Computed properties of Li2In2SeS3 (C2)

This crystal was derived from CuInSe2 (I-42d) by replacing 75% of the Se by S in an ordered pattern, then replacing Cu by Li.

The DFT code relaxed the cell in r2SCAN, with the DFT code's soft PAW datasets, plane waves to 500 eV, Gaussian smearing of 0.02 eV. That geometry also served for the hybrid PBE0. A copy was also relaxed with PBEsol and the machine-learned potential PET-MAD-S 1.6.

Computing times, on virtual CPUs of a shared Intel Xeon (Granite Rapids) server
Method | k-points | One run
r2SCAN | 5×5×5 | 2.3 min on 1 CPU
PBEsol | 5×5×5 | 1.9 min on 1 CPU
r2SCAN+D3(BJ)-ATM | 5×5×5 | 61 s on 1 CPU
PBE0 | 3×3×3 | 4.7 min on 1 CPU
PET-MAD-S 1.6 | n/a | under 1 s on 1 CPU
One run is the wall time to compute the 8-atom cell from scratch, at fixed geometry with those k-points, plus any analysis of its bands, orbitals and charges, which differs between methods.

The formation energy's elemental references include the S8 molecule.

data_Li2In2SeS3
_symmetry_space_group_name_H-M 'C2'
_symmetry_Int_Tables_number 5
_cell_length_a 12.718
_cell_length_b 5.746
_cell_length_c 5.808
_cell_angle_alpha 90
_cell_angle_beta 116.89
_cell_angle_gamma 90
loop_
_atom_site_label
_atom_site_fract_x
_atom_site_fract_y
_atom_site_fract_z
Li1 0.1316 0.1166 0.3691
S1 0.2503 0.379 0.2505
Se1 0 0.3613 0.5
S2 0 0.8835 0
In1 0.3743 0.132 0.1201

Li has 3 S at 2.44 to 2.45 and 1 Se at 2.55 Å; In has 3 S at 2.48 and 1 Se at 2.58 Å.

At 0 K, PBEsol finds no imaginary vibration at the zone centre.

Property | Method and value
Band gap (eV) | r2SCAN gives 2.50, PBE0 gives 3.70, PBEsol gives 1.96
Formation energy (eV/atom) | r2SCAN gives −1.125, PBEsol gives −0.925, PET-MAD-S 1.6 gives −1.135
Volume per atom (Å³) | r2SCAN gives 23.66, PBEsol gives 23.20, PET-MAD-S 1.6 gives 23.63
Mean static permittivity | PBEsol gives 8.4
Bulk modulus (GPa) | r2SCAN gives 39, PBEsol gives 38, PET-MAD-S 1.6 gives 39
Harmonic-mean electron mass (m_e) | r2SCAN gives 0.300, PBEsol gives 0.263

In r2SCAN the gap is direct; the valence edge is mainly S p and Se p.